Relaxed structures: TaWSSe3

One point defect at a time was put into TaWSSe3: S vacancy; W-on-Ta antisite; Cu interstitial. The perfect cell has 36 atoms. Its lattice was held, and the atoms relaxed.

TaWSSe3 (P-3m1), relaxed in r2SCAN+rVV10 (our DFT code):
{"group": "P-3m1", "cell": {"a": 3.341, "c": 25.811}, "sites": [["S", "2d", "1/3", "2/3", 0.3148], ["Se", "2d", "1/3", "2/3", 0.4371], ["Se", "2d", "1/3", "2/3", 0.8067], ["Se", "2d", "1/3", "2/3", 0.9381], ["Ta", "2d", "1/3", "2/3", 0.1276], ["W", "2d", "1/3", "2/3", 0.6273]]}

TaWSSe3 (P-3m1), relaxed in optB88-vdW (CP2K):
{"group": "P-3m1", "cell": {"a": 3.371, "c": 26.041}, "sites": [["S", "2d", "1/3", "2/3", 0.3144], ["Se", "2d", "1/3", "2/3", 0.4369], ["Se", "2d", "1/3", "2/3", 0.8061], ["Se", "2d", "1/3", "2/3", 0.938], ["Ta", "2d", "1/3", "2/3", 0.1279], ["W", "2d", "1/3", "2/3", 0.6279]]}

A neutral S vacancy in TaWSSe3 (P-3m1), 36-atom cell, relaxed in r2SCAN+rVV10 (our DFT code):
{"group": "P31m", "cell": {"a": 5.787, "c": 25.811}, "sites": [["S", "2b", "1/3", "2/3", 0.6857], ["S", "3c", 0, 0.6665, 0.3148], ["Se", "1a", 0, 0, 0.0615], ["Se", "1a", 0, 0, 0.193], ["Se", "1a", 0, 0, 0.5671], ["Se", "2b", "1/3", "2/3", 0.0615], ["Se", "2b", "1/3", "2/3", 0.193], ["Se", "2b", "1/3", "2/3", 0.563], ["Se", "3c", 0, 0.6666, 0.9375], ["Se", "3c", 0, 0.6667, 0.8061], ["Se", "3c", 0, 0.667, 0.4371], ["Ta", "1a", 0, 0, 0.8719], ["Ta", "2b", "1/3", "2/3", 0.8719], ["Ta", "3c", 0, 0.6667, 0.1272], ["W", "1a", 0, 0, 0.3726], ["W", "2b", "1/3", "2/3", 0.3727], ["W", "3c", 0, 0.6613, 0.6282]]}

A neutral S vacancy in TaWSSe3 (P-3m1), 36-atom cell, relaxed in rVV10 (our DFT code):
{"group": "P31m", "cell": {"a": 5.867, "c": 25.886}, "sites": [["S", "2b", "1/3", "2/3", 0.6865], ["S", "3c", 0, 0.6665, 0.3143], ["Se", "1a", 0, 0, 0.0606], ["Se", "1a", 0, 0, 0.1943], ["Se", "1a", 0, 0, 0.5661], ["Se", "2b", "1/3", "2/3", 0.0606], ["Se", "2b", "1/3", "2/3", 0.1943], ["Se", "2b", "1/3", "2/3", 0.5622], ["Se", "3c", 0, 0.6667, 0.9382], ["Se", "3c", 0, 0.6668, 0.8045], ["Se", "3c", 0, 0.6671, 0.4383], ["Ta", "1a", 0, 0, 0.8713], ["Ta", "2b", "1/3", "2/3", 0.8714], ["Ta", "3c", 0, 0.6667, 0.1275], ["W", "1a", 0, 0, 0.3726], ["W", "2b", "1/3", "2/3", 0.3727], ["W", "3c", 0, 0.6617, 0.6285]]}

A neutral W-on-Ta antisite in TaWSSe3 (P-3m1), 36-atom cell, relaxed in r2SCAN+rVV10 (our DFT code):
{"group": "P31m", "cell": {"a": 5.787, "c": 25.811}, "sites": [["S", "1a", 0, 0, 0.6858], ["S", "2b", "1/3", "2/3", 0.6858], ["S", "3c", 0, 0.6667, 0.3148], ["Se", "1a", 0, 0, 0.0614], ["Se", "1a", 0, 0, 0.1929], ["Se", "1a", 0, 0, 0.5635], ["Se", "2b", "1/3", "2/3", 0.0614], ["Se", "2b", "1/3", "2/3", 0.1928], ["Se", "2b", "1/3", "2/3", 0.5635], ["Se", "3c", 0, 0.6667, 0.4371], ["Se", "3c", 0, 0.6715, 0.8073], ["Se", "3c", 0, 0.6716, 0.9375], ["Ta", "2b", "1/3", "2/3", 0.8724], ["Ta", "3c", 0, 0.6667, 0.1271], ["W", "1a", 0, 0, 0.3726], ["W", "1a", 0, 0, 0.8723], ["W", "2b", "1/3", "2/3", 0.3726], ["W", "3c", 0, 0.6667, 0.6279]]}

A neutral W-on-Ta antisite in TaWSSe3 (P-3m1), 36-atom cell, relaxed in rVV10 (our DFT code):
{"group": "P31m", "cell": {"a": 5.867, "c": 25.886}, "sites": [["S", "1a", 0, 0, 0.6863], ["S", "2b", "1/3", "2/3", 0.6863], ["S", "3c", 0, 0.6667, 0.3142], ["Se", "1a", 0, 0, 0.0606], ["Se", "1a", 0, 0, 0.1943], ["Se", "1a", 0, 0, 0.5623], ["Se", "2b", "1/3", "2/3", 0.0606], ["Se", "2b", "1/3", "2/3", 0.1943], ["Se", "2b", "1/3", "2/3", 0.5623], ["Se", "3c", 0, 0.6667, 0.4381], ["Se", "3c", 0, 0.6712, 0.8059], ["Se", "3c", 0, 0.6713, 0.9383], ["Ta", "2b", "1/3", "2/3", 0.8721], ["Ta", "3c", 0, 0.6667, 0.1274], ["W", "1a", 0, 0, 0.3726], ["W", "1a", 0, 0, 0.8721], ["W", "2b", "1/3", "2/3", 0.3726], ["W", "3c", 0, 0.6667, 0.6278]]}

A neutral Cu interstitial in TaWSSe3 (P-3m1), 36-atom cell, relaxed in r2SCAN+rVV10 (our DFT code):
{"group": "P31m", "cell": {"a": 5.787, "c": 25.811}, "sites": [["Cu", "1a", 0, 0, 0.7234], ["S", "1a", 0, 0, 0.3105], ["S", "2b", "1/3", "2/3", 0.3105], ["S", "3c", 0, 0.3434, 0.6785], ["Se", "1a", 0, 0, 0.4327], ["Se", "1a", 0, 0, 0.8112], ["Se", "1a", 0, 0, 0.9386], ["Se", "2b", "1/3", "2/3", 0.4327], ["Se", "2b", "1/3", "2/3", 0.8078], ["Se", "2b", "1/3", "2/3", 0.9405], ["Se", "3c", 0, 0.3321, 0.5559], ["Se", "3c", 0, 0.3332, 0.0605], ["Se", "3c", 0, 0.3334, 0.1918], ["Ta", "1a", 0, 0, 0.1262], ["Ta", "2b", "1/3", "2/3", 0.1261], ["Ta", "3c", 0, 0.3399, 0.8747], ["W", "1a", 0, 0, 0.6204], ["W", "2b", "1/3", "2/3", 0.6199], ["W", "3c", 0, 0.3333, 0.3684]]}

A neutral Cu interstitial in TaWSSe3 (P-3m1), 36-atom cell, relaxed in rVV10 (our DFT code):
{"group": "P31m", "cell": {"a": 5.867, "c": 25.886}, "sites": [["Cu", "1a", 0, 0, 0.7234], ["S", "1a", 0, 0, 0.3096], ["S", "2b", "1/3", "2/3", 0.3096], ["S", "3c", 0, 0.3448, 0.6779], ["Se", "1a", 0, 0, 0.4333], ["Se", "1a", 0, 0, 0.8118], ["Se", "1a", 0, 0, 0.9404], ["Se", "2b", "1/3", "2/3", 0.4334], ["Se", "2b", "1/3", "2/3", 0.8075], ["Se", "2b", "1/3", "2/3", 0.9426], ["Se", "3c", 0, 0.332, 0.5536], ["Se", "3c", 0, 0.3332, 0.0601], ["Se", "3c", 0, 0.3334, 0.1934], ["Ta", "1a", 0, 0, 0.1268], ["Ta", "2b", "1/3", "2/3", 0.1267], ["Ta", "3c", 0, 0.3411, 0.8757], ["W", "1a", 0, 0, 0.6192], ["W", "2b", "1/3", "2/3", 0.6187], ["W", "3c", 0, 0.3333, 0.368]]}

A neutral Cu interstitial in TaWSSe3 (P-3m1), 36-atom cell, relaxed in optB88-vdW (CP2K):
{"group": "P31m", "cell": {"a": 5.839, "c": 26.041}, "sites": [["Cu", "1a", 0, 0, 0.7237], ["S", "1a", 0, 0, 0.31], ["S", "2b", "1/3", "2/3", 0.3101], ["S", "3c", 0, 0.345, 0.6771], ["Se", "1a", 0, 0, 0.4324], ["Se", "1a", 0, 0, 0.8123], ["Se", "1a", 0, 0, 0.9395], ["Se", "2b", "1/3", "2/3", 0.4324], ["Se", "2b", "1/3", "2/3", 0.8084], ["Se", "2b", "1/3", "2/3", 0.9415], ["Se", "3c", 0, 0.3317, 0.5545], ["Se", "3c", 0, 0.3332, 0.0612], ["Se", "3c", 0, 0.3334, 0.1928], ["Ta", "1a", 0, 0, 0.127], ["Ta", "2b", "1/3", "2/3", 0.1269], ["Ta", "3c", 0, 0.3407, 0.8755], ["W", "1a", 0, 0, 0.6196], ["W", "2b", "1/3", "2/3", 0.6189], ["W", "3c", 0, 0.3333, 0.3677]]}
